Relaxed structures from a DFT study of Si (Fd-3m) with As on 1.56% of the Si sites (7.7×10²⁰ cm⁻³); periodic array of neutral dopants, at the undoped r2SCAN lattice

They can include metastable forms, forms that only their symmetry keeps from distorting, and reference structures, such as a clean host or a free molecule. Many lattices were held, and may come from another functional.

A doped cell (1 As and 63 Si atoms), relaxed in r2SCAN on the undoped crystal's lattice:
64
Lattice="10.8887 0 0 0 10.8887 0 0 0 10.8887" pbc="T T T"
Si 0.676 0.668 0.686
Si 6.135 0.697 0.686
Si 3.419 3.413 0.687
Si 8.849 3.407 0.681
Si 0.68 6.127 0.68
Si 6.128 6.128 0.681
Si 3.39 8.842 0.686
Si 8.848 8.848 0.68
Si 4.766 2.044 2.046
Si 10.21 2.047 2.039
Si 2.039 4.767 2.041
Si 7.489 4.767 2.041
Si 4.769 7.489 2.04
Si 10.209 7.488 2.04
Si 2.043 10.21 2.047
Si 7.489 10.207 2.041
Si 3.404 0.683 3.401
Si 8.849 0.684 3.401
Si 0.68 3.407 3.4
Si 6.128 3.407 3.401
Si 3.405 6.127 3.401
Si 8.849 6.128 3.4
Si 0.681 8.848 3.402
Si 6.129 8.847 3.401
Si 2.043 2.045 4.755
Si 7.488 2.048 4.761
Si 4.77 4.767 4.762
Si 10.209 4.767 4.761
Si 2.039 7.488 4.761
Si 7.489 7.487 4.761
Si 4.766 10.21 4.755
Si 10.209 10.207 4.762
Si 0.675 0.698 6.115
Si 6.135 0.669 6.116
Si 3.391 3.413 6.115
Si 8.848 3.407 6.122
Si 0.68 6.128 6.121
Si 6.128 6.127 6.122
Si 3.419 8.842 6.115
Si 8.849 8.848 6.121
Si 4.804 2.083 7.446
Si 2.004 10.171 7.445
Si 10.203 2.044 7.484
Si 2.043 4.773 7.484
Si 7.488 4.767 7.48
Si 4.766 7.482 7.484
Si 10.21 7.489 7.481
Si 7.495 10.211 7.484
As 3.404 0.682 8.846
Si 8.849 0.683 8.846
Si 0.674 3.413 8.831
Si 3.405 6.127 8.846
Si 8.849 6.128 8.845
Si 6.135 8.842 8.831
Si 6.134 3.413 8.859
Si 0.675 8.842 8.86
Si 7.494 2.045 10.207
Si 2.004 2.084 10.245
Si 4.766 4.773 10.207
Si 10.209 4.767 10.21
Si 2.043 7.481 10.207
Si 7.488 7.488 10.21
Si 4.805 10.171 10.246
Si 10.203 10.21 10.207
